Relaxed structures: MgSc4Ag5

Films of MgSc4Ag5 were cut with (110) or (101) faces. Each has the bulk's composition, and bare surfaces. Indices refer to the conventional cell of the ordered crystal (P4/mmm). On the cubic axes of the simpler crystal in which Mg and Sc aren't told apart, (110) is of the type {110} and (101) is of the type {510}. The in-plane lattice was held at the bulk's, and all atoms relaxed.

MgSc4Ag5 (P4/mmm), relaxed in r2SCAN+D3(BJ)-ATM:
{"group": "P4/mmm", "cell": {"a": 3.351, "c": 17.209}, "sites": [["Ag", "1d", 0.5, 0.5, 0.5], ["Ag", "2h", 0.5, 0.5, 0.096], ["Ag", "2h", 0.5, 0.5, 0.297], ["Mg", "1a", 0, 0, 0], ["Sc", "2g", 0, 0, 0.1959], ["Sc", "2g", 0, 0, 0.3988]]}

The (110) surface of MgSc4Ag5 (P4/mmm), 9.4 Å film, relaxed in r2SCAN:
40
Lattice="17.2665 0 0 0 4.7644 0 0 0 20.0867" pbc="T T F"
Sc 3.377 2.382 6.423
Sc 6.886 2.382 6.423
Sc 10.381 2.382 6.423
Sc 13.89 2.382 6.423
Mg 0 2.382 6.506
Ag 5.137 0 6.637
Ag 8.633 0 6.643
Ag 12.13 0 6.637
Ag 1.603 0 6.654
Ag 15.664 0 6.654
Ag 5.134 2.382 8.709
Ag 8.633 2.382 8.727
Ag 12.132 2.382 8.709
Ag 1.737 2.382 8.813
Ag 15.53 2.382 8.813
Sc 3.415 0 8.856
Sc 6.885 0 8.875
Sc 10.382 0 8.875
Sc 13.851 0 8.856
Mg 0 0 8.973
Mg 0 2.382 11.114
Sc 3.415 2.382 11.23
Sc 6.885 2.382 11.211
Sc 10.382 2.382 11.211
Sc 13.851 2.382 11.23
Ag 1.737 0 11.274
Ag 15.53 0 11.274
Ag 5.134 0 11.378
Ag 8.633 0 11.36
Ag 12.132 0 11.378
Ag 1.603 2.382 13.433
Ag 5.137 2.382 13.449
Ag 8.633 2.382 13.444
Ag 12.13 2.382 13.449
Ag 15.664 2.382 13.433
Mg 0 0 13.581
Sc 3.377 0 13.663
Sc 6.886 0 13.663
Sc 10.381 0 13.663
Sc 13.89 0 13.663

The (110) surface of MgSc4Ag5 (P4/mmm), 9.4 Å film, relaxed in PBEsol:
40
Lattice="17.0889 0 0 0 4.7243 0 0 0 20.0867" pbc="T T F"
Sc 3.344 2.362 6.442
Sc 6.817 2.362 6.439
Sc 10.272 2.362 6.439
Sc 13.745 2.362 6.442
Mg 0 2.362 6.494
Ag 1.599 0 6.689
Ag 5.086 0 6.678
Ag 8.544 0 6.685
Ag 12.003 0 6.678
Ag 15.49 0 6.689
Ag 5.087 2.362 8.7
Ag 8.544 2.362 8.721
Ag 12.002 2.362 8.7
Ag 1.724 2.362 8.8
Ag 15.365 2.362 8.8
Sc 3.383 0 8.88
Sc 6.813 0 8.897
Sc 10.276 0 8.897
Sc 13.706 0 8.88
Mg 0 0 8.987
Mg 0 2.362 11.1
Sc 3.383 2.362 11.207
Sc 6.813 2.362 11.19
Sc 10.276 2.362 11.19
Sc 13.706 2.362 11.207
Ag 1.724 0 11.287
Ag 15.365 0 11.287
Ag 5.087 0 11.387
Ag 8.544 0 11.366
Ag 12.002 0 11.387
Ag 1.599 2.362 13.398
Ag 5.086 2.362 13.409
Ag 8.544 2.362 13.402
Ag 12.003 2.362 13.409
Ag 15.49 2.362 13.398
Mg 0 0 13.593
Sc 3.344 0 13.645
Sc 6.817 0 13.648
Sc 10.272 0 13.648
Sc 13.745 0 13.645

The (110) surface of MgSc4Ag5 (P4/mmm), 9.4 Å film, relaxed in r2SCAN+D3(BJ)-ATM:
40
Lattice="17.1928 0 0 0 4.7418 0 0 0 20.0867" pbc="T T F"
Sc 3.362 2.371 6.426
Sc 6.856 2.371 6.422
Sc 10.337 2.371 6.422
Sc 13.83 2.371 6.426
Mg 0 2.371 6.507
Ag 5.115 0 6.646
Ag 12.078 0 6.646
Ag 1.591 0 6.666
Ag 8.596 0 6.651
Ag 15.602 0 6.666
Ag 5.114 2.371 8.715
Ag 8.596 2.371 8.73
Ag 12.079 2.371 8.715
Ag 1.722 2.371 8.817
Ag 15.471 2.371 8.817
Sc 3.401 0 8.863
Sc 6.856 0 8.882
Sc 10.337 0 8.882
Sc 13.792 0 8.863
Mg 0 0 8.98
Mg 0 2.371 11.107
Sc 3.401 2.371 11.224
Sc 6.856 2.371 11.205
Sc 10.337 2.371 11.205
Sc 13.792 2.371 11.224
Ag 1.722 0 11.27
Ag 15.471 0 11.27
Ag 5.114 0 11.371
Ag 8.596 0 11.357
Ag 12.079 0 11.371
Ag 1.591 2.371 13.42
Ag 5.115 2.371 13.441
Ag 8.596 2.371 13.436
Ag 12.078 2.371 13.441
Ag 15.602 2.371 13.42
Mg 0 0 13.58
Sc 3.362 0 13.661
Sc 6.856 0 13.665
Sc 10.337 0 13.665
Sc 13.83 0 13.661

The (101) surface of MgSc4Ag5 (P4/mmm), 9.8 Å film, relaxed in r2SCAN:
30
Lattice="17.5921 0 0 0 3.369 0 0 0 22.1983" pbc="T T F"
Sc 10.165 0 6.521
Ag 1.597 1.684 6.649
Ag 4.606 1.684 7.129
Sc 13.583 0 7.227
Mg 16.998 0 7.809
Ag 8.181 1.684 7.784
Ag 11.538 1.684 8.366
Sc 2.758 0 8.59
Sc 6.131 0 9.017
Ag 15.026 1.684 9.014
Sc 9.47 0 9.716
Ag 0.68 1.684 9.838
Sc 12.959 0 10.398
Ag 4.16 1.684 10.544
Mg 16.297 0 11.099
Ag 7.501 1.684 11.099
Ag 10.842 1.684 11.654
Sc 2.042 0 11.8
Ag 14.321 1.684 12.36
Sc 5.532 0 12.482
Sc 8.871 0 13.181
Ag 17.568 1.684 13.184
Sc 12.244 0 13.609
Ag 3.464 1.684 13.833
Mg 15.596 0 14.389
Ag 6.821 1.684 14.414
Sc 1.419 0 14.972
Ag 10.396 1.684 15.069
Ag 13.405 1.684 15.549
Sc 4.837 0 15.678

The (101) surface of MgSc4Ag5 (P4/mmm), 9.8 Å film, relaxed in PBEsol:
30
Lattice="17.4124 0 0 0 3.3406 0 0 0 22.1983" pbc="T T F"
Sc 10.052 0 6.571
Ag 1.595 1.67 6.694
Ag 4.567 1.67 7.194
Sc 13.433 0 7.256
Mg 16.838 0 7.802
Ag 8.062 1.67 7.812
Ag 11.411 1.67 8.413
Sc 2.729 0 8.62
Ag 14.882 1.67 9.035
Sc 6.048 0 9.053
Sc 9.361 0 9.719
Ag 0.673 1.67 9.848
Sc 12.841 0 10.398
Ag 4.107 1.67 10.575
Mg 16.13 0 11.099
Ag 7.424 1.67 11.099
Ag 10.742 1.67 11.623
Sc 2.007 0 11.8
Ag 14.175 1.67 12.35
Sc 5.487 0 12.479
Sc 8.801 0 13.146
Ag 17.379 1.67 13.163
Sc 12.119 0 13.578
Ag 3.437 1.67 13.785
Mg 15.423 0 14.396
Ag 6.787 1.67 14.386
Sc 1.415 0 14.942
Ag 10.282 1.67 15.004
Ag 13.254 1.67 15.504
Sc 4.797 0 15.627

The (101) surface of MgSc4Ag5 (P4/mmm), 9.8 Å film, relaxed in r2SCAN+D3(BJ)-ATM:
30
Lattice="17.5167 0 0 0 3.353 0 0 0 22.1983" pbc="T T F"
Sc 10.124 0 6.524
Ag 1.595 1.676 6.664
Ag 4.612 1.676 7.138
Sc 13.53 0 7.228
Mg 16.93 0 7.813
Ag 8.124 1.676 7.775
Ag 11.489 1.676 8.391
Sc 2.756 0 8.6
Sc 6.097 0 9.038
Ag 14.971 1.676 9.024
Sc 9.421 0 9.707
Ag 0.675 1.676 9.839
Sc 12.913 0 10.399
Ag 4.137 1.676 10.569
Mg 16.227 0 11.099
Ag 7.469 1.676 11.099
Ag 10.8 1.676 11.63
Sc 2.025 0 11.799
Ag 14.263 1.676 12.359
Sc 5.516 0 12.491
Sc 8.84 0 13.161
Ag 17.483 1.676 13.174
Sc 12.182 0 13.598
Ag 3.448 1.676 13.808
Mg 15.524 0 14.385
Ag 6.814 1.676 14.423
Sc 1.408 0 14.97
Ag 10.326 1.676 15.06
Ag 13.343 1.676 15.535
Sc 4.814 0 15.674
